VRu2Zn (P4/mmm)

The starting structure is a calculated one from the Open Quantum Materials Database.

How was it computed?
The geometry is from r2SCAN (our DFT code, 500 eV cutoff) under symmetry constraints. Values from PBEsol (our DFT code) follow a separate relaxation.

Computing times, on virtual CPUs of a shared Intel Xeon server
Method | k-points | One run
r2SCAN (our DFT code) | 13×13×6 | 57 s on 1 CPU
PBEsol (our DFT code) | 13×13×6 | 41 s on 1 CPU
SCAN+rVV10 (VASP) | 13×13×6 | not given
SCAN (VASP) | 13×13×6 | not given
HSE06 (our DFT code) | 11×11×5 | 53 s on 4 CPUs
HSE03 (our DFT code) | 11×11×5 | 64 s on 4 CPUs
One run is the wall time to compute the 4-atom cell from scratch, at fixed geometry with those k-points, plus any analysis of its bands, orbitals and charges, which differs between methods.

The plasma energy is the unscreened one, from the bands' slopes on the Fermi surface, which was sampled on a fine grid of its own, and not on the k-mesh. It is not the plasmon's energy, which is shifted by transitions between bands. Among metals that have been measured, Drude fits to optical data mostly come within 10% of such values for simple and noble metals. They are up to about 40% lower for transition metals and their compounds, and lower still for strongly correlated ones. The mean over directions is a root mean square, and can be far from the value in any one direction: here the values in the basal plane and along c differ by a factor of up to 1.7. The resistivity is only the part that phonons cause in a perfect, ordered crystal, by the Boltzmann equation with harmonic phonons and no thermal expansion. In tests, half of 74 compounds measured 1.1 to 2 times r2SCAN's value, or 1.2 to 2.1 times PBEsol's, in part from their defects. A quarter measured more, carbides often several times as much, and a few about a third less than was computed. The mean over directions is the inverse of the mean conductivity, and is near a polycrystal's value.

Where are the atoms?
The crystal is tetragonal (P4/mmm). Its primitive cell in POSCAR format:
VRu2Zn
1.0
2.9883 0 0
0 2.9883 0
0 0 5.9567
V Zn Ru
1 1 2
Direct
0 0 0
0 0 0.5
0.5 0.5 0.2422
0.5 0.5 0.7578

What does the calculation predict?
Formation energy (eV/atom): r2SCAN gives −0.304, PBEsol gives −0.223
Volume per atom (Å³): r2SCAN gives 13.30, PBEsol gives 13.11
Resistivity from phonons at 300 K (mean over directions), in μΩ cm: r2SCAN gives 27.6, PBEsol gives 31.3
Drude plasma energy (mean over directions), in eV: r2SCAN gives 4.83, PBEsol gives 4.88

It has no band gap in r2SCAN, and the states at the Fermi level are mainly Ru d. It has none in HSE06 or HSE03 either.

What is known of its stability?
At 0 K, r2SCAN finds no imaginary vibration in a supercell of 128 atoms.